Relaxed structures: CdHgTe2

One point defect at a time was put into CdHgTe2: Cd vacancy; Te-on-Cd antisite; H interstitial. The perfect cell has 36 atoms. Its lattice was held, and the atoms relaxed.

A neutral Cd vacancy in CdHgTe2 (P3m1), 36-atom cell, relaxed in PBEsol:
{"group": "R3m", "cell": {"a": 13.778, "c": 22.576}, "sites": [["Cd", "3a", 0, 0, 0.3333], ["Cd", "3a", 0, 0, 0.6661], ["Cd", "18c", 0.0083, 0.336, 0.6645], ["Hg", "9b", 0.2082, 0.1041, 0.1668], ["Hg", "9b", 0.22, 0.4401, 0.1644], ["Hg", "9b", 0.2219, 0.1109, 0.8417], ["Te", "3a", 0, 0, 0.1105], ["Te", "3a", 0, 0, 0.4584], ["Te", "3a", 0, 0, 0.7914], ["Te", "9b", 0.2003, 0.1001, 0.9637], ["Te", "9b", 0.2216, 0.4433, 0.9584], ["Te", "9b", 0.2219, 0.4438, 0.2904], ["Te", "18c", 0.0017, 0.3312, 0.7912]]}

A neutral Te-on-Cd antisite in CdHgTe2 (P3m1), 36-atom cell, relaxed in PBEsol:
{"group": "R3m", "cell": {"a": 13.778, "c": 22.576}, "sites": [["Cd", "3a", 0, 0, 0.3377], ["Cd", "3a", 0, 0, 0.6699], ["Cd", "18c", 0.0019, 0.3373, 0.0036], ["Hg", "9b", 0.2068, 0.1034, 0.1722], ["Hg", "9b", 0.219, 0.438, 0.4927], ["Hg", "9b", 0.2217, 0.4434, 0.1678], ["Te", "3a", 0, 0, 0.119], ["Te", "3a", 0, 0, 0.462], ["Te", "3a", 0, 0, 0.7941], ["Te", "3a", 0, 0, 0.9614], ["Te", "9b", 0.2116, 0.4232, 0.6191], ["Te", "9b", 0.2213, 0.1107, 0.2958], ["Te", "9b", 0.2216, 0.1108, 0.6269], ["Te", "18c", 0.0064, 0.3392, 0.7936]]}

A neutral H interstitial in CdHgTe2 (P3m1), 36-atom cell, relaxed in PBEsol:
37
Lattice="-6.8891 7.5253 -3.9774 6.8891 7.5253 -3.9774 0 -7.5253 -7.9548" pbc="T T T"
Hg 0.042 3.72 -13.304
Te 0.024 6.545 -13.277
Cd -2.279 0.001 -11.924
Cd 6.872 0.001 -11.924
Te -2.2 2.814 -11.877
Te 2.296 2.791 -11.929
Cd -2.166 7.505 -11.857
Cd 2.296 7.475 -11.921
Hg 2.296 -4.48 -9.285
Hg -2.339 -3.806 -9.326
H 2.296 -2.332 -9.282
Te -2.32 -0.98 -9.3
Te 2.296 -0.607 -9.281
Hg 2.296 3.709 -9.277
Te -2.299 6.542 -9.252
Te 2.296 6.53 -9.281
Hg -2.316 3.716 -9.221
Te 0 2.788 -7.953
Te 4.592 2.788 -7.953
Cd 0.01 7.475 -7.961
Cd 4.583 7.475 -7.961
Te 0.031 10.297 -7.972
Te -0.096 -4.712 -7.9
Cd -0.13 -0.02 -7.88
Te -4.593 2.772 -7.918
Te 0.002 -0.984 -5.274
Hg -0.062 3.72 -5.313
Hg 4.655 3.72 -5.313
Hg -4.593 3.798 -5.302
Te -0.026 6.545 -5.315
Te 4.619 6.545 -5.315
Te -4.593 6.617 -5.303
Hg 0.02 -3.809 -5.244
Te 2.296 2.808 -4.093
Cd 2.296 7.509 -4.128
Cd 2.296 -0.006 -3.998
Te -2.328 2.771 -3.994
